Computed properties of HfZrSeTe3 (Cm)

The starting structure is that of ZrTe2 (P-3m1), with 1/2 of the Zr replaced by Hf and 1/4 of the Te replaced by Se in one ordered arrangement.

Method
r2SCAN+D3(BJ): meta-GGA DFT (our DFT code), gave the structure
rVV10: plane-wave DFT (our DFT code), relaxed for itself
LDA: plane-wave DFT (GPAW), at the r2SCAN+D3(BJ) geometry

Computing times, on virtual CPUs of a shared AMD EPYC server
Method | k-points | One run
r2SCAN+D3(BJ) (our DFT code) | 9×6×9 | 1.9 min on 2 CPUs
r2SCAN+D3(BJ) (VASP) | 9×6×9 | not given
rVV10 (our DFT code) | 9×6×9 | 2.5 min on 1 CPU
LDA (GPAW) | 9×6×9 | not given
r2SCAN (our DFT code) | 9×6×9 | 2.7 min on 1 CPU
SCAN+rVV10 (VASP) | 9×6×9 | not given
HSE06+D3(BJ) (our DFT code) | 9×6×9 | 5.2 min on 12 CPUs
One run is the wall time to compute the 6-atom cell from scratch, at fixed geometry with those k-points, plus any analysis of its bands, orbitals and charges, which differs between methods.

The density of states is a broadened average over interpolated bands, and can be 20% or more from the value at the Fermi level itself.

Properties
Property | Method and value
Formation energy (eV/atom) | r2SCAN+D3(BJ) gives −1.152, rVV10 gives −0.917
Volume per atom (Å³) | r2SCAN+D3(BJ) gives 29.69, rVV10 gives 30.22
Bulk modulus (GPa) | rVV10 gives 29
Density of states at E_F (states/eV per atom) | r2SCAN+D3(BJ) gives 0.12, rVV10 gives 0.22, LDA gives 0.23
Shear modulus (GPa) | rVV10 gives 19
Highest phonon at Γ (cm⁻¹) | rVV10 gives 206

It has no band gap in r2SCAN+D3(BJ), and the states at the Fermi level are mainly Zr d, Te p and Hf d.

Stability
At 0 K, rVV10 finds no imaginary vibration at the zone centre.

Structure
data_HfZrSeTe3
_symmetry_space_group_name_H-M 'Cm'
_symmetry_Int_Tables_number 8
_cell_length_a 14.967
_cell_length_b 3.93
_cell_length_c 6.795
_cell_angle_alpha 90
_cell_angle_beta 116.95
_cell_angle_gamma 90
loop_
_atom_site_label
_atom_site_fract_x
_atom_site_fract_y
_atom_site_fract_z
Se1 0.1148 0 0.4463
Zr1 0.5048 0 0.4993
Te1 0.8705 0 0.542
Te2 0.6359 0 0.9706
Te3 0.3691 0 0.0308
Hf1 0.0049 0 0.011